Relaxed structures: InVSe4

Biaxial strain was applied to InVSe4 in the (001) plane. Positive strain is tensile. Indices refer to the conventional cell of the ordered crystal (Pmn21). The atoms and the rest of the lattice relaxed, so that the only stress is the imposed one.

InVSe4 (Pmn21), -1.6% biaxial strain in the (001) plane, relaxed in PBE+D3(BJ) (GPAW):
{"group": "Pmn2_1", "cell": {"a": 3.41, "b": 6.63, "c": 11.468}, "sites": [["In", "2a", 0, 0.9073, 0.0019], ["Se", "2a", 0, 0.2501, 0.8723], ["Se", "2a", 0, 0.3222, 0.3735], ["Se", "2a", 0, 0.5539, 0.1336], ["Se", "2a", 0, 0.8949, 0.65], ["V", "2a", 0, 0.6223, 0.5139]]}

InVSe4 (Pmn21), -0.8% biaxial strain in the (001) plane, relaxed in PBE+D3(BJ) (GPAW):
{"group": "Pmn2_1", "cell": {"a": 3.437, "b": 6.684, "c": 11.377}, "sites": [["In", "2a", 0, 0.9058, 0.0024], ["Se", "2a", 0, 0.2485, 0.8721], ["Se", "2a", 0, 0.3231, 0.3741], ["Se", "2a", 0, 0.55, 0.1339], ["Se", "2a", 0, 0.8962, 0.6495], ["V", "2a", 0, 0.6228, 0.5133]]}

InVSe4 (Pmn21), +0.8% biaxial strain in the (001) plane, relaxed in PBE+D3(BJ) (GPAW):
{"group": "Pmn2_1", "cell": {"a": 3.493, "b": 6.792, "c": 11.21}, "sites": [["In", "2a", 0, 0.9028, 0.0033], ["Se", "2a", 0, 0.2451, 0.8719], ["Se", "2a", 0, 0.3258, 0.3754], ["Se", "2a", 0, 0.5423, 0.1343], ["Se", "2a", 0, 0.8986, 0.6483], ["V", "2a", 0, 0.6245, 0.5121]]}

InVSe4 (Pmn21), +1.6% biaxial strain in the (001) plane, relaxed in PBE+D3(BJ) (GPAW):
{"group": "Pmn2_1", "cell": {"a": 3.52, "b": 6.846, "c": 11.133}, "sites": [["In", "2a", 0, 0.9013, 0.0037], ["Se", "2a", 0, 0.2434, 0.8717], ["Se", "2a", 0, 0.3276, 0.3762], ["Se", "2a", 0, 0.538, 0.1344], ["Se", "2a", 0, 0.9005, 0.6478], ["V", "2a", 0, 0.626, 0.5115]]}

InVSe4 (Pmn21), +1.6% biaxial strain in the (001) plane, other dimensions held, relaxed in PBE+D3(BJ) (GPAW):
{"group": "Pmn2_1", "cell": {"a": 3.52, "b": 6.846, "c": 11.292}, "sites": [["In", "2a", 0, 0.9011, 0.0022], ["Se", "2a", 0, 0.2449, 0.8739], ["Se", "2a", 0, 0.3275, 0.3768], ["Se", "2a", 0, 0.5396, 0.1338], ["Se", "2a", 0, 0.9013, 0.6458], ["V", "2a", 0, 0.625, 0.5128]]}
